Relaxed structures: LiInSn

In LiInSn, every Li atom was replaced by K or Ag. Each began in the structure of LiInSn, and the atoms and the lattice relaxed within its symmetry.

LiInSn (F-43m), relaxed in PBE+D3(BJ) (VASP):
{"group": "F-43m", "cell": {"a": 6.693}, "sites": [["In", "4a", 0, 0, 0], ["Li", "4b", 0, 0, 0.5], ["Sn", "4d", 0.25, 0.25, 0.75]]}

LiInSn (F-43m), relaxed in SCAN (VASP):
{"group": "F-43m", "cell": {"a": 6.683}, "sites": [["In", "4a", 0, 0, 0], ["Li", "4b", 0, 0, 0.5], ["Sn", "4d", 0.25, 0.25, 0.75]]}

LiInSn (F-43m), relaxed in PBEsol (SIESTA):
{"group": "F-43m", "cell": {"a": 6.718}, "sites": [["In", "4a", 0, 0, 0], ["Li", "4b", 0, 0, 0.5], ["Sn", "4d", 0.25, 0.25, 0.75]]}

KInSn (F-43m), relaxed in PBE (GPAW):
{"group": "F-43m", "cell": {"a": 7.453}, "sites": [["In", "4a", 0, 0, 0], ["K", "4b", 0, 0, 0.5], ["Sn", "4d", 0.25, 0.25, 0.75]]}

KInSn (F-43m), relaxed in PBE+D3(BJ) (VASP):
{"group": "F-43m", "cell": {"a": 7.339}, "sites": [["In", "4a", 0, 0, 0], ["K", "4b", 0, 0, 0.5], ["Sn", "4d", 0.25, 0.25, 0.75]]}

KInSn (F-43m), relaxed in SCAN (VASP):
{"group": "F-43m", "cell": {"a": 7.37}, "sites": [["In", "4a", 0, 0, 0], ["K", "4b", 0, 0, 0.5], ["Sn", "4d", 0.25, 0.25, 0.75]]}

KInSn (F-43m), relaxed in PBEsol (SIESTA):
{"group": "F-43m", "cell": {"a": 7.318}, "sites": [["In", "4a", 0, 0, 0], ["K", "4b", 0, 0, 0.5], ["Sn", "4d", 0.25, 0.25, 0.75]]}

AgInSn (F-43m), unstable to distortion according to a learned potential, relaxed in PBE (GPAW):
{"group": "F-43m", "cell": {"a": 6.863}, "sites": [["Ag", "4b", 0, 0, 0.5], ["In", "4a", 0, 0, 0], ["Sn", "4d", 0.25, 0.25, 0.75]]}

AgInSn (F-43m), unstable to distortion according to a learned potential, relaxed in PBE+D3(BJ) (VASP):
{"group": "F-43m", "cell": {"a": 6.766}, "sites": [["Ag", "4b", 0, 0, 0.5], ["In", "4a", 0, 0, 0], ["Sn", "4d", 0.25, 0.25, 0.75]]}

AgInSn (F-43m), unstable to distortion according to a learned potential, relaxed in SCAN (VASP):
{"group": "F-43m", "cell": {"a": 6.754}, "sites": [["Ag", "4b", 0, 0, 0.5], ["In", "4a", 0, 0, 0], ["Sn", "4d", 0.25, 0.25, 0.75]]}

AgInSn (F-43m), unstable to distortion according to a learned potential, relaxed in PBEsol (SIESTA):
{"group": "F-43m", "cell": {"a": 6.743}, "sites": [["Ag", "4b", 0, 0, 0.5], ["In", "4a", 0, 0, 0], ["Sn", "4d", 0.25, 0.25, 0.75]]}
